Crystal record: Ru8RhNi7As8 (Fm-3m)

The starting structure is that of Ru9Zn7Sb8 (Fm-3m), with Zn replaced by Ni, Sb replaced by As, and the Ru on one of its sites replaced by Rh.

VASP relaxed the atoms and the lattice in PBE, with PBE PAW potentials (Ni_pv, As, Ru_pv, Rh_pv), a 520 eV cutoff, Gaussian smearing of 0.1 eV and 4×4×4 k-points along the computed cell's own vectors. The spins are collinear and spin–orbit coupling is left out, so no moment has an orbital part. An atom's moment is the part within a sphere round it, so the atoms' moments needn't add up to the cell's. In a test, a search of spin orders like the one below ended with antiparallel spins for three in four known antiferromagnets, and with parallel ones for seven in eight ferromagnets.

Computing times, on virtual CPUs of a shared server
Method | k-points | Work | Runs | Total CPU time
PBE (VASP) | 4×4×4 | 1 cell of 24 atoms, relaxed | 4 | 4.8 h
A total includes any relaxation, mostly from another method's geometry, and further runs for band edges, spin states, other properties or references, whose cells and meshes can differ.

A machine-learned potential finds that the relaxed structure, once disturbed, distorts and gains about 64 meV per atom or more. The PBE formation energy is against the pure elements, each relaxed by the same method, and has no fitted corrections. In a test on known compounds, such values lay typically 0.05 eV per atom from measured enthalpies, and over 0.18 in one case of ten. It doesn't show whether the crystal is stable against other compounds.

Property | Method and value
Net spin moment of the 24-atom cell | PBE gives 2.72 μB
Formation energy | PBE gives 0.019 eV/atom
Volume | PBE gives 15.18 Å³ per atom

In PBE the state given has parallel spins, and no gap or one of under 0.1 eV. Its spins started with sizes of 1.5 μB on Ni. The crystal was first relaxed from a start with parallel spins, and two other patterns of signs were then tried at that geometry. The first state is the one given. The nearest other had antiparallel spins that don't cancel, with a net moment of 1.00 μB for this cell, and lay 3 meV per atom of Ni above it. So small a difference leaves the true order open. The relaxation kept the symmetry of the atoms and their starting spins. Any distortions of under 0.02 Å were then averaged out.

The crystal is cubic, Fm-3m (No. 225), with a = 11.337 Å. These and the sites are of the conventional cell, and the computed one has 24 atoms.

Element | Site | Position | Spin moment in PBE (μB)
Ni | 24d | 0, 1/4, 1/4 | 0.34
Ni | 4a | 0, 0, 0 | −0.03
As | 24e | 0, 0, 0.2762 | 0.02
As | 8c | 1/4, 1/4, 1/4 | 0.01
Ru | 32f | 0.1220, 0.1220, 0.1220 | 0.06
Rh | 4b | 0, 0, 1/2 | −0.01